Computed properties of Cd3CoSe3S (Amm2)

This crystal was modelled from Cd3MnS4 (Amm2; itself made from CdS by substitution) by replacing Mn by Co, then replacing 75% of the S by Se in an ordered pattern.

How was it computed?
VASP relaxed the cell in PBE, with PBE PAW potentials (S, Co, Se, Cd), a 450 eV cutoff, Gaussian smearing of 0.02 eV. A copy was also relaxed with the machine-learned potential PET-OMat-S.

Computing times, on virtual CPUs of a shared server
Method | k-points | One run
PBE (VASP) | 6×4×4 | 3.2 min on 2 CPUs
PET-OMat-S | n/a | under 1 s on 1 CPU
One run is the wall time to compute the 8-atom cell from scratch, at fixed geometry with those k-points, plus any analysis of its bands, orbitals and charges, which differs between methods.

The formation energy's elemental references include the S8 molecule. The spins were started parallel, and another order may lie lower.

Where are the atoms?
The crystal is orthorhombic (Amm2). Its primitive cell in JSON:
{"lattice_angstrom": [[4.1922, 0.0, 0.0], [0.0, 4.2417, 5.9857], [0.0, -4.2417, 5.9857]], "species": ["Se", "Se", "Se", "S", "Co", "Cd", "Cd", "Cd"], "fractional": [[0.5, 0.373, 0.373], [0.0, 0.3467, 0.8851], [0.0, 0.8851, 0.3467], [0.5, 0.8907, 0.8907], [0.0, 0.9924, 0.9924], [0.5, 0.9927, 0.5153], [0.5, 0.5153, 0.9927], [0.0, 0.504, 0.504]]}

What does the calculation predict?
Property | PBE | PET-OMat-S
Band gap (eV) | 0.16 | n/a
Formation energy (eV/atom) | −0.412 | −0.416
Spin moment per atom (μB) | 0.38 | n/a
Volume per atom (Å³) | 26.61 | 26.60

The PBE gap is so narrow that the bands may be crossed or inverted.

What is known of its stability?
At 0 K, PET-OMat-S finds no imaginary vibration in a supercell of 16 atoms. Its PBE energy of mixing from Cd3CoS4 and Cd3CoSe4 in the Amm2 structure is +18 meV/atom.